Relaxed structures: In2GaTe2Se

One point defect at a time was put into In2GaTe2Se: Ga vacancy; Te-on-Ga antisite; Se-on-Te antisite (next to 1 Ga and 5 In). The perfect cell has 30 atoms. Its lattice was held, and the atoms relaxed.

A neutral Ga vacancy in In2GaTe2Se (I4mm), 30-atom cell, relaxed in r2SCAN:
{"group": "I4", "cell": {"a": 9.565, "c": 17.77}, "sites": [["Ga", "8c", 0.0869, 0.6901, 0.425], ["In", "2a", 0, 0, 0.2683], ["In", "2a", 0, 0, 0.6079], ["In", "8c", 0.099, 0.6999, 0.1072], ["In", "8c", 0.1026, 0.7074, 0.7684], ["Se", "2a", 0, 0, 0.7612], ["Se", "8c", 0.1013, 0.7037, 0.27], ["Te", "2a", 0, 0, 0.1039], ["Te", "2a", 0, 0, 0.432], ["Te", "8c", 0.096, 0.6955, 0.9328], ["Te", "8c", 0.1013, 0.7014, 0.5971]]}

A neutral Ga vacancy in In2GaTe2Se (I4mm), 30-atom cell, relaxed in PBEsol:
{"group": "I4", "cell": {"a": 9.407, "c": 17.745}, "sites": [["Ga", "8c", 0.0904, 0.6927, 0.4255], ["In", "2a", 0, 0, 0.267], ["In", "2a", 0, 0, 0.6094], ["In", "8c", 0.0992, 0.6999, 0.108], ["In", "8c", 0.1002, 0.7043, 0.7684], ["Se", "2a", 0, 0, 0.7626], ["Se", "8c", 0.1007, 0.7012, 0.2697], ["Te", "2a", 0, 0, 0.1], ["Te", "2a", 0, 0, 0.4327], ["Te", "8c", 0.0989, 0.6973, 0.9335], ["Te", "8c", 0.1012, 0.7009, 0.5958]]}

A neutral Te-on-Ga antisite in In2GaTe2Se (I4mm), 30-atom cell, relaxed in r2SCAN:
{"group": "I4", "cell": {"a": 9.565, "c": 17.77}, "sites": [["Ga", "8c", 0.1, 0.6977, 0.4245], ["In", "2a", 0, 0, 0.2722], ["In", "2a", 0, 0, 0.6026], ["In", "8c", 0.1009, 0.6982, 0.1089], ["In", "8c", 0.102, 0.702, 0.7665], ["Se", "2a", 0, 0, 0.7527], ["Se", "8c", 0.0994, 0.6974, 0.2693], ["Te", "2a", 0, 0, 0.1131], ["Te", "2a", 0, 0, 0.4318], ["Te", "2a", 0, 0, 0.9318], ["Te", "8c", 0.1007, 0.6993, 0.5965], ["Te", "8c", 0.1057, 0.6955, 0.9333]]}

A neutral Te-on-Ga antisite in In2GaTe2Se (I4mm), 30-atom cell, relaxed in PBEsol:
{"group": "I4", "cell": {"a": 9.407, "c": 17.745}, "sites": [["Ga", "8c", 0.1022, 0.6988, 0.4244], ["In", "2a", 0, 0, 0.2713], ["In", "2a", 0, 0, 0.605], ["In", "8c", 0.1007, 0.698, 0.1098], ["In", "8c", 0.1015, 0.701, 0.7662], ["Se", "2a", 0, 0, 0.7564], ["Se", "8c", 0.0994, 0.6978, 0.2697], ["Te", "2a", 0, 0, 0.11], ["Te", "2a", 0, 0, 0.4327], ["Te", "2a", 0, 0, 0.9311], ["Te", "8c", 0.1008, 0.6995, 0.5945], ["Te", "8c", 0.1055, 0.6924, 0.9338]]}

A neutral Se-on-Te antisite (next to 1 Ga and 5 In) in In2GaTe2Se (I4mm), 30-atom cell, relaxed in r2SCAN:
{"group": "I4", "cell": {"a": 9.565, "c": 17.77}, "sites": [["Ga", "2a", 0, 0, 0.9196], ["Ga", "8c", 0.0993, 0.7, 0.4258], ["In", "2a", 0, 0, 0.2664], ["In", "2a", 0, 0, 0.6059], ["In", "8c", 0.0983, 0.7106, 0.1072], ["In", "8c", 0.1041, 0.7013, 0.7673], ["Se", "2a", 0, 0, 0.1104], ["Se", "2a", 0, 0, 0.7672], ["Se", "8c", 0.0983, 0.7073, 0.2682], ["Te", "2a", 0, 0, 0.4317], ["Te", "8c", 0.0986, 0.7007, 0.9333], ["Te", "8c", 0.0987, 0.6982, 0.5979]]}

A neutral Se-on-Te antisite (next to 1 Ga and 5 In) in In2GaTe2Se (I4mm), 30-atom cell, relaxed in PBEsol:
{"group": "I4", "cell": {"a": 9.407, "c": 17.745}, "sites": [["Ga", "2a", 0, 0, 0.9257], ["Ga", "8c", 0.0998, 0.7009, 0.4251], ["In", "2a", 0, 0, 0.2655], ["In", "2a", 0, 0, 0.6082], ["In", "8c", 0.0987, 0.7111, 0.1078], ["In", "8c", 0.0992, 0.7001, 0.7669], ["Se", "2a", 0, 0, 0.1035], ["Se", "2a", 0, 0, 0.7692], ["Se", "8c", 0.0997, 0.7029, 0.2687], ["Te", "2a", 0, 0, 0.4336], ["Te", "8c", 0.0978, 0.698, 0.5961], ["Te", "8c", 0.0994, 0.7003, 0.9338]]}
